Relaxed structures: MgSc5Ni4

Films of MgSc5Ni4 with (110) faces were cut to different thicknesses. Each has the bulk's composition, and bare surfaces. Indices refer to the conventional cell of the ordered crystal (P4/mmm). The in-plane lattice was held at the bulk's, and all atoms relaxed.

MgSc5Ni4 (P4/mmm), relaxed in r2SCAN+rVV10:
{"group": "P4/mmm", "cell": {"a": 3.168, "c": 16.977}, "sites": [["Mg", "1d", 0.5, 0.5, 0.5], ["Ni", "2h", 0.5, 0.5, 0.0911], ["Ni", "2h", 0.5, 0.5, 0.275], ["Sc", "1a", 0, 0, 0], ["Sc", "2g", 0, 0, 0.1822], ["Sc", "2g", 0, 0, 0.3618]]}

The (110) surface of MgSc5Ni4 (P4/mmm), 4.5 Å film, relaxed in r2SCAN:
20
Lattice="17.0153 0 0 0 4.4969 0 0 0 15.2306" pbc="T T F"
Sc 0 2.248 6.443
Sc 3.144 2.248 6.454
Sc 6.224 2.248 6.461
Sc 10.791 2.248 6.461
Sc 13.872 2.248 6.454
Mg 8.508 0 6.619
Ni 4.753 0 6.837
Ni 12.262 0 6.837
Ni 1.564 0 6.868
Ni 15.452 0 6.868
Ni 1.564 2.248 8.362
Ni 4.753 2.248 8.394
Ni 12.262 2.248 8.394
Ni 15.452 2.248 8.362
Mg 8.508 2.248 8.611
Sc 0 0 8.787
Sc 3.144 0 8.777
Sc 6.224 0 8.77
Sc 10.791 0 8.77
Sc 13.872 0 8.777

The (110) surface of MgSc5Ni4 (P4/mmm), 4.5 Å film, relaxed in PBEsol:
20
Lattice="16.8788 0 0 0 4.4612 0 0 0 15.2306" pbc="T T F"
Sc 0 2.231 6.446
Sc 3.114 2.231 6.451
Sc 6.168 2.231 6.471
Sc 10.711 2.231 6.471
Sc 13.765 2.231 6.451
Mg 8.439 0 6.614
Ni 4.699 0 6.841
Ni 12.18 0 6.841
Ni 1.554 0 6.872
Ni 15.325 0 6.872
Ni 1.554 2.231 8.359
Ni 4.699 2.231 8.39
Ni 12.18 2.231 8.39
Ni 15.325 2.231 8.359
Mg 8.439 2.231 8.617
Sc 0 0 8.785
Sc 3.114 0 8.78
Sc 6.168 0 8.759
Sc 10.711 0 8.759
Sc 13.765 0 8.78

The (110) surface of MgSc5Ni4 (P4/mmm), 4.5 Å film, relaxed in r2SCAN+rVV10:
20
Lattice="16.9729 0 0 0 4.4809 0 0 0 15.2306" pbc="T T F"
Sc 0 2.24 6.437
Sc 3.134 2.24 6.446
Sc 13.839 2.24 6.446
Sc 6.204 2.24 6.458
Sc 10.769 2.24 6.458
Mg 8.486 0 6.617
Ni 4.731 0 6.839
Ni 12.242 0 6.839
Ni 1.559 0 6.871
Ni 15.414 0 6.871
Ni 1.559 2.24 8.36
Ni 4.731 2.24 8.391
Ni 12.242 2.24 8.391
Ni 15.414 2.24 8.36
Mg 8.486 2.24 8.614
Sc 0 0 8.793
Sc 3.134 0 8.785
Sc 6.204 0 8.773
Sc 10.769 0 8.773
Sc 13.839 0 8.785

The (110) surface of MgSc5Ni4 (P4/mmm), 6.7 Å film, relaxed in r2SCAN:
30
Lattice="17.0153 0 0 0 4.4969 0 0 0 17.4612" pbc="T T F"
Mg 8.508 0 6.528
Sc 0 2.248 6.495
Sc 3.099 2.248 6.472
Sc 6.135 2.248 6.463
Sc 10.88 2.248 6.463
Sc 13.917 2.248 6.472
Ni 1.55 0 6.741
Ni 4.713 0 6.75
Ni 12.302 0 6.75
Ni 15.465 0 6.741
Sc 0 0 8.731
Sc 3.128 0 8.731
Sc 6.234 0 8.731
Sc 10.781 0 8.731
Sc 13.888 0 8.731
Ni 1.567 2.248 8.731
Ni 4.727 2.248 8.731
Mg 8.508 2.248 8.731
Ni 12.288 2.248 8.731
Ni 15.449 2.248 8.731
Ni 1.55 0 10.72
Ni 4.713 0 10.711
Ni 12.302 0 10.711
Ni 15.465 0 10.72
Mg 8.508 0 10.933
Sc 0 2.248 10.966
Sc 3.099 2.248 10.989
Sc 6.135 2.248 10.998
Sc 10.88 2.248 10.998
Sc 13.917 2.248 10.989

The (110) surface of MgSc5Ni4 (P4/mmm), 6.7 Å film, relaxed in PBEsol:
30
Lattice="16.8788 0 0 0 4.4612 0 0 0 17.4612" pbc="T T F"
Mg 8.439 0 6.517
Sc 0 2.231 6.512
Sc 3.071 2.231 6.493
Sc 6.087 2.231 6.488
Sc 10.792 2.231 6.488
Sc 13.807 2.231 6.493
Ni 1.539 0 6.751
Ni 4.677 0 6.766
Ni 12.202 0 6.766
Ni 15.34 0 6.751
Sc 0 0 8.731
Sc 3.104 0 8.731
Sc 6.198 0 8.731
Sc 10.68 0 8.731
Sc 13.774 0 8.731
Ni 1.553 2.231 8.731
Ni 4.693 2.231 8.731
Mg 8.439 2.231 8.731
Ni 12.186 2.231 8.731
Ni 15.326 2.231 8.731
Ni 1.539 0 10.711
Ni 4.677 0 10.695
Ni 12.202 0 10.695
Ni 15.34 0 10.711
Mg 8.439 0 10.944
Sc 0 2.231 10.949
Sc 3.071 2.231 10.969
Sc 6.087 2.231 10.974
Sc 10.792 2.231 10.974
Sc 13.807 2.231 10.969

The (110) surface of MgSc5Ni4 (P4/mmm), 6.7 Å film, relaxed in r2SCAN+rVV10:
30
Lattice="16.9729 0 0 0 4.4809 0 0 0 17.4612" pbc="T T F"
Mg 8.486 0 6.525
Sc 0 2.24 6.49
Sc 3.088 2.24 6.469
Sc 6.118 2.24 6.462
Sc 10.855 2.24 6.462
Sc 13.884 2.24 6.469
Ni 1.546 0 6.746
Ni 15.427 0 6.746
Ni 4.695 0 6.756
Ni 12.278 0 6.756
Sc 0 0 8.731
Sc 3.117 0 8.731
Sc 6.22 0 8.731
Sc 10.753 0 8.731
Sc 13.856 0 8.731
Ni 1.56 2.24 8.731
Ni 4.711 2.24 8.731
Mg 8.486 2.24 8.731
Ni 12.262 2.24 8.731
Ni 15.413 2.24 8.731
Ni 1.546 0 10.715
Ni 4.695 0 10.705
Ni 12.278 0 10.705
Ni 15.427 0 10.715
Mg 8.486 0 10.936
Sc 0 2.24 10.971
Sc 3.088 2.24 10.992
Sc 6.118 2.24 10.999
Sc 10.855 2.24 10.999
Sc 13.884 2.24 10.992

The (110) surface of MgSc5Ni4 (P4/mmm), 8.9 Å film, relaxed in r2SCAN+rVV10:
40
Lattice="16.9729 0 0 0 4.4809 0 0 0 19.6918" pbc="T T F"
Sc 6.152 2.24 6.42
Sc 10.82 2.24 6.42
Mg 8.486 0 6.483
Sc 0 2.24 6.499
Sc 3.111 2.24 6.479
Sc 13.862 2.24 6.479
Ni 1.552 0 6.818
Ni 4.699 0 6.779
Ni 12.274 0 6.779
Ni 15.421 0 6.818
Ni 1.572 2.24 8.628
Ni 4.751 2.24 8.596
Ni 12.222 2.24 8.596
Ni 15.401 2.24 8.628
Sc 6.218 0 8.728
Sc 10.755 0 8.728
Mg 8.486 2.24 8.656
Sc 0 0 8.785
Sc 3.139 0 8.773
Sc 13.834 0 8.773
Sc 0 2.24 10.907
Sc 3.139 2.24 10.919
Sc 13.834 2.24 10.919
Mg 8.486 0 11.036
Sc 6.218 2.24 10.964
Sc 10.755 2.24 10.964
Ni 1.572 0 11.064
Ni 4.751 0 11.096
Ni 12.222 0 11.096
Ni 15.401 0 11.064
Ni 1.552 2.24 12.873
Ni 4.699 2.24 12.912
Ni 12.274 2.24 12.912
Ni 15.421 2.24 12.873
Sc 0 0 13.193
Sc 3.111 0 13.213
Sc 13.862 0 13.213
Mg 8.486 2.24 13.209
Sc 6.152 0 13.272
Sc 10.82 0 13.272
